Crystal record: Ba3As2P (P-62m)

The starting structure is a calculated one from the Open Quantum Materials Database.

We optimised the atoms and lattice with plane-wave r2SCAN in VASP, keeping the symmetry. We then ran the hybrid HSE06 (VASP) on the result. For comparison we relaxed it with PBEsol (VASP).

Computing times, on virtual CPUs of a shared AMD EPYC server
Method | k-points | One run
r2SCAN (VASP) | 4×4×4 | not given
r2SCAN (GPAW) | 4×4×4 | 3.6 min on 6 CPUs
PBEsol (VASP) | 4×4×4 | not given
SCAN (VASP) | 4×4×4 | not given
rMS-RPBEl (VASP) | 4×4×4 | not given
B3PW91 (VASP) | 2×2×2 | not given
HSE06 (VASP) | 3×3×3 | not given
One run is the wall time to compute the 12-atom cell from scratch, at fixed geometry with those k-points, plus any analysis of its bands, orbitals and charges, which differs between methods. Semilocal runs correct the energies, forces and stresses of HSE06 (VASP) for a coarse k-mesh, and a single run's time leaves them out.

The formation energy's elemental references include orthorhombic P. The HSE06 k-mesh is coarse, which can put its gap about 0.05 eV off.

Property | Method and value
Band gap (eV) | r2SCAN gives 0.62, HSE06 gives 0.98, PBEsol gives 0.29
Formation energy (eV/atom) | r2SCAN gives −1.284, PBEsol gives −1.071
Volume per atom (Å³) | r2SCAN gives 35.29, PBEsol gives 33.82
Bulk modulus (GPa) | r2SCAN gives 37, PBEsol gives 39
Harmonic-mean electron mass (m_e) | r2SCAN gives 0.283
Harmonic-mean hole mass (m_e) | r2SCAN gives 0.77

In r2SCAN the gap is indirect; the valence edge is mainly As p and P p; the conduction edge is mainly As p and As s. In GPAW, r2SCAN gives a harmonic-mean hole mass of 0.70 m_e. The hybrid B3PW91 in the program VASP disagrees on the band gap, giving 1.44 eV.

At 0 K, PBEsol finds no imaginary vibration at the zone centre.

data_Ba3As2P
_symmetry_space_group_name_H-M 'P-62m'
_symmetry_Int_Tables_number 189
_cell_length_a 8.649
_cell_length_b 8.649
_cell_length_c 6.536
_cell_angle_alpha 90
_cell_angle_beta 90
_cell_angle_gamma 120
loop_
_atom_site_label
_atom_site_fract_x
_atom_site_fract_y
_atom_site_fract_z
P1 0 0 0.3279
As1 0.3333 0.6667 0.1943
Ba1 0 0.2989 0
Ba2 0 0.646 0.5